Relaxed structures: Ti3InAl2

In Ti3InAl2, every Al atom was replaced by Si, Zn or Ga. Each began in the structure of Ti3InAl2, and the atoms and the lattice relaxed within its symmetry.

Ti3InAl2 (P4/mmm), relaxed in LDA (GPAW):
{"group": "P4/mmm", "cell": {"a": 2.833, "c": 12.047}, "sites": [["Al", "2h", 0.5, 0.5, 0.1605], ["In", "1d", 0.5, 0.5, 0.5], ["Ti", "1a", 0, 0, 0], ["Ti", "2g", 0, 0, 0.3179]]}

Ti3InSi2 (P4/mmm), unstable to distortion according to a learned potential, relaxed in PBEsol (our DFT code):
{"group": "P4/mmm", "cell": {"a": 2.818, "c": 11.721}, "sites": [["In", "1d", 0.5, 0.5, 0.5], ["Si", "2h", 0.5, 0.5, 0.1571], ["Ti", "1a", 0, 0, 0], ["Ti", "2g", 0, 0, 0.3081]]}

Ti3InSi2 (P4/mmm), unstable to distortion according to a learned potential, relaxed in LDA (GPAW):
{"group": "P4/mmm", "cell": {"a": 2.788, "c": 11.634}, "sites": [["In", "1d", 0.5, 0.5, 0.5], ["Si", "2h", 0.5, 0.5, 0.1576], ["Ti", "1a", 0, 0, 0], ["Ti", "2g", 0, 0, 0.3092]]}

Ti3InZn2 (P4/mmm), relaxed in PBEsol (our DFT code):
{"group": "P4/mmm", "cell": {"a": 2.853, "c": 11.818}, "sites": [["In", "1d", 0.5, 0.5, 0.5], ["Ti", "1a", 0, 0, 0], ["Ti", "2g", 0, 0, 0.3112], ["Zn", "2h", 0.5, 0.5, 0.1572]]}

Ti3InZn2 (P4/mmm), relaxed in LDA (GPAW):
{"group": "P4/mmm", "cell": {"a": 2.818, "c": 11.664}, "sites": [["In", "1d", 0.5, 0.5, 0.5], ["Ti", "1a", 0, 0, 0], ["Ti", "2g", 0, 0, 0.3115], ["Zn", "2h", 0.5, 0.5, 0.1572]]}

Ti3InGa2 (P4/mmm), relaxed in PBEsol (our DFT code):
{"group": "P4/mmm", "cell": {"a": 2.86, "c": 11.896}, "sites": [["Ga", "2h", 0.5, 0.5, 0.1585], ["In", "1d", 0.5, 0.5, 0.5], ["Ti", "1a", 0, 0, 0], ["Ti", "2g", 0, 0, 0.3136]]}

Ti3InGa2 (P4/mmm), relaxed in LDA (GPAW):
{"group": "P4/mmm", "cell": {"a": 2.829, "c": 11.766}, "sites": [["Ga", "2h", 0.5, 0.5, 0.1587], ["In", "1d", 0.5, 0.5, 0.5], ["Ti", "1a", 0, 0, 0], ["Ti", "2g", 0, 0, 0.3142]]}

Ti3InSi2 (P4/mmm), held on the lattice of Ti3InAl2, relaxed in r2SCAN (our DFT code):
{"group": "P4/mmm", "cell": {"a": 2.883, "c": 12.276}, "sites": [["In", "1d", 0.5, 0.5, 0.5], ["Si", "2h", 0.5, 0.5, 0.1561], ["Ti", "1a", 0, 0, 0], ["Ti", "2g", 0, 0, 0.3058]]}

Ti3InSi2 (P4/mmm), held on the lattice of Ti3InAl2, relaxed in PBEsol (our DFT code):
{"group": "P4/mmm", "cell": {"a": 2.865, "c": 12.167}, "sites": [["In", "1d", 0.5, 0.5, 0.5], ["Si", "2h", 0.5, 0.5, 0.1563], ["Ti", "1a", 0, 0, 0], ["Ti", "2g", 0, 0, 0.306]]}

Ti3InSi2 (P4/mmm), held on the lattice of Ti3InAl2, relaxed in LDA (GPAW):
{"group": "P4/mmm", "cell": {"a": 2.833, "c": 12.048}, "sites": [["In", "1d", 0.5, 0.5, 0.5], ["Si", "2h", 0.5, 0.5, 0.1568], ["Ti", "1a", 0, 0, 0], ["Ti", "2g", 0, 0, 0.3074]]}
